Pb2CN2BrCl (Cm)

This crystal was modelled from Eu2CN2Cl2 (C2/m) by replacing Eu by Pb, then replacing 50% of the Cl by Br in an ordered pattern.

We optimised the atoms and lattice with plane-wave r2SCAN in VASP, keeping the symmetry. For comparison we relaxed it with the hybrid HSE06 (VASP) and PBEsol (VASP).

Computing times, on virtual CPUs of a shared AMD EPYC server
Method | k-points | One run
r2SCAN (VASP) | 7×7×4 | not given
PBEsol (VASP) | 7×7×4 | not given
GLLB-SC (GPAW) | 7×7×4 | 3.8 min on 2 CPUs
Hartree-Fock (VASP) | 4×4×2 | not given
HSE06 (VASP) | 4×4×2 | not given
One run is the wall time to compute the 7-atom cell from scratch, at fixed geometry with those k-points, plus any analysis of its bands, orbitals and charges, which differs between methods. Semilocal runs correct the energies, forces and stresses of HSE06 (VASP) for a coarse k-mesh, and a single run's time leaves them out.

Spin-orbit coupling is left out of the properties listed below, though the crystal holds Pb. The formation energy's elemental references include the Br2 molecule and diamond-cubic C. The HSE06 k-mesh is coarse, which can put its gap about 0.05 eV off.

The crystal is monoclinic (Cm). Its primitive cell in fractional coordinates:
a, b, c = 5.322, 5.322, 7.791 Å; α, β, γ = 96.7°, 96.7°, 46.27°
C 0 0 0.0027
N 0.1192 0.1192 0.9665
N 0.8812 0.8812 0.0388
Br 0.3738 0.3738 0.6504
Cl 0.6278 0.6278 0.3288
Pb 0.3081 0.3081 0.2215
Pb 0.6899 0.6899 0.7914

At 0 K, PBEsol finds no imaginary vibration at the zone centre.

Property | Method and value
Band gap (eV) | r2SCAN gives 2.76, HSE06 gives 3.19, PBEsol gives 2.29
Formation energy (eV/atom) | r2SCAN gives −0.594, HSE06 gives −0.454, PBEsol gives −0.477
Volume per atom (Å³) | r2SCAN gives 22.60, HSE06 gives 23.11, PBEsol gives 21.80
Mean static permittivity | PBEsol gives 22.6
Bulk modulus (GPa) | r2SCAN gives 34, PBEsol gives 36
Harmonic-mean electron mass (m_e) | r2SCAN gives 0.687, PBEsol gives 0.658

In r2SCAN the gap is direct; the valence edge is mainly N p and Pb s; the conduction edge is mainly Pb p. Hartree-Fock typically makes a semiconductor's gap 5.9 eV too wide. Hartree-Fock in the program VASP disagrees on the band gap, giving 8.81 eV. GLLB-SC in the program GPAW disagrees on the band gap, giving 4.14 eV.